Relaxed structures: Te2Se

Sheets with different numbers of (0001) layers were taken from layered Te2Se, stacked as in the bulk. Each sheet stands free in vacuum, and its atoms and in-plane lattice relaxed.

Te2Se (R3m), relaxed in vdW-DF-C09 (SIESTA):
{"group": "R3m", "cell": {"a": 4.107, "c": 18.962}, "sites": [["Se", "3a", 0, 0, 0.4838], ["Te", "3a", 0, 0, 0.0057], ["Te", "3a", 0, 0, 0.2382]]}

A sheet of Te2Se (R3m), 1 layer, relaxed in r2SCAN+D3(BJ) (our DFT code):
3
Lattice="4.0683 0 0 -2.0341 3.5232 0 0 0 16.5487" pbc="T T F"
Te 0 0 6.547
Te 0 2.349 8.419
Se 2.034 1.174 9.993

A sheet of Te2Se (R3m), 1 layer, relaxed in rVV10 (VASP):
3
Lattice="4.1487 0 0 -2.0744 3.5929 0 0 0 16.5487" pbc="T T F"
Te 0 0 6.503
Te 0 2.395 8.421
Se 2.074 1.198 10.035

A sheet of Te2Se (R3m), 1 layer, relaxed in LDA (GPAW):
3
Lattice="3.9958 0 0 -1.9979 3.4604 0 0 0 16.5487" pbc="T T F"
Te 0 0 6.562
Te 0 2.307 8.419
Se 1.998 1.153 9.978

A sheet of Te2Se (R3m), 1 layer, relaxed in r2SCAN+D4 (VASP):
3
Lattice="4.0689 0 0 -2.0345 3.5238 0 0 0 16.5487" pbc="T T F"
Te 0 0 6.546
Te 0 2.349 8.419
Se 2.034 1.175 9.993

A sheet of Te2Se (R3m), 1 layer, relaxed in vdW-DF-C09 (SIESTA):
3
Lattice="4.0832 0 0 -2.0416 3.5362 0 0 0 16.5487" pbc="T T F"
Te 0 0 6.499
Te 0 2.357 8.414
Se 2.042 1.179 10.046

A sheet of Te2Se (R3m), 2 layers, relaxed in r2SCAN+D3(BJ) (our DFT code):
6
Lattice="4.0669 0 0 -2.0335 3.5221 0 0 0 23.0003" pbc="T T F"
Te 0 0 6.516
Te 0 2.348 8.388
Se 2.033 1.174 9.979
Te 0 2.348 13.021
Te 2.033 1.174 14.895
Se 0 0 16.474

A sheet of Te2Se (R3m), 2 layers, relaxed in rVV10 (VASP):
6
Lattice="4.1569 0 0 -2.0785 3.6 0 0 0 23.0003" pbc="T T F"
Te 0 0 6.491
Te 0 2.4 8.408
Se 2.078 1.2 10.048
Te 0 2.4 12.955
Te 2.078 1.2 14.878
Se 0 0 16.493

A sheet of Te2Se (R3m), 2 layers, relaxed in LDA (GPAW):
6
Lattice="3.9988 0 0 -1.9994 3.463 0 0 0 23.0003" pbc="T T F"
Te 0 0 6.673
Te 0 2.309 8.533
Se 1.999 1.154 10.13
Te 0 2.309 12.879
Te 1.999 1.154 14.748
Se 0 0 16.311

A sheet of Te2Se (R3m), 2 layers, relaxed in r2SCAN+D4 (VASP):
6
Lattice="4.0697 0 0 -2.0348 3.5244 0 0 0 23.0003" pbc="T T F"
Te 0 0 6.494
Te 0 2.35 8.368
Se 2.035 1.175 9.957
Te 0 2.35 13.041
Te 2.035 1.175 14.917
Se 0 0 16.495

A sheet of Te2Se (R3m), 2 layers, relaxed in vdW-DF-C09 (SIESTA):
6
Lattice="4.0904 0 0 -2.0452 3.5424 0 0 0 23.0003" pbc="T T F"
Te 0 0 6.528
Te 0 2.362 8.441
Se 2.045 1.181 10.096
Te 0 2.362 12.911
Te 2.045 1.181 14.831
Se 0 0 16.465

A sheet of Te2Se (R3m), 4 layers, relaxed in r2SCAN+D3(BJ) (our DFT code):
12
Lattice="4.0689 0 0 -2.0345 3.5238 0 0 0 35.9036" pbc="T T F"
Te 0 0 6.496
Te 0 2.349 8.363
Se 2.034 1.175 9.953
Te 0 2.349 12.979
Te 2.034 1.175 14.852
Se 0 0 16.447
Te 2.034 1.175 19.456
Te 0 0 21.329
Se 0 2.349 22.924
Te 0 0 25.946
Te 0 2.349 27.82
Se 2.034 1.175 29.4

A sheet of Te2Se (R3m), 4 layers, relaxed in rVV10 (VASP):
12
Lattice="4.1681 0 0 -2.084 3.6097 0 0 0 35.9036" pbc="T T F"
Te 0 0 6.549
Te 0 2.406 8.452
Se 2.084 1.203 10.089
Te 0 2.406 12.967
Te 2.084 1.203 14.883
Se 0 0 16.529
Te 2.084 1.203 19.378
Te 0 0 21.297
Se 0 2.406 22.942
Te 0 0 25.81
Te 0 2.406 27.729
Se 2.084 1.203 29.341

A sheet of Te2Se (R3m), 4 layers, relaxed in LDA (GPAW):
12
Lattice="4.0064 0 0 -2.0032 3.4696 0 0 0 35.9036" pbc="T T F"
Te 0 0 6.98
Te 0 2.313 8.828
Se 2.003 1.157 10.424
Te 0 2.313 13.137
Te 2.003 1.157 15.007
Se 0 0 16.616
Te 2.003 1.157 19.297
Te 0 0 21.169
Se 0 2.313 22.776
Te 0 0 25.479
Te 0 2.313 27.346
Se 2.003 1.157 28.907

A sheet of Te2Se (R3m), 4 layers, relaxed in r2SCAN+D4 (VASP):
12
Lattice="4.0739 0 0 -2.037 3.5281 0 0 0 35.9036" pbc="T T F"
Te 0 0 6.449
Te 0 2.352 8.316
Se 2.037 1.176 9.902
Te 0 2.352 12.964
Te 2.037 1.176 14.837
Se 0 0 16.43
Te 2.037 1.176 19.473
Te 0 0 21.346
Se 0 2.352 22.938
Te 0 0 25.995
Te 0 2.352 27.869
Se 2.037 1.176 29.446

A sheet of Te2Se (R3m), 4 layers, relaxed in vdW-DF-C09 (SIESTA):
12
Lattice="4.1025 0 0 -2.0512 3.5529 0 0 0 35.9036" pbc="T T F"
Te 0 0 6.644
Te 0 2.369 8.546
Se 2.051 1.184 10.194
Te 0 2.369 12.991
Te 2.051 1.184 14.905
Se 0 0 16.562
Te 2.051 1.184 19.34
Te 0 0 21.258
Se 0 2.369 22.914
Te 0 0 25.715
Te 0 2.369 27.633
Se 2.051 1.184 29.263
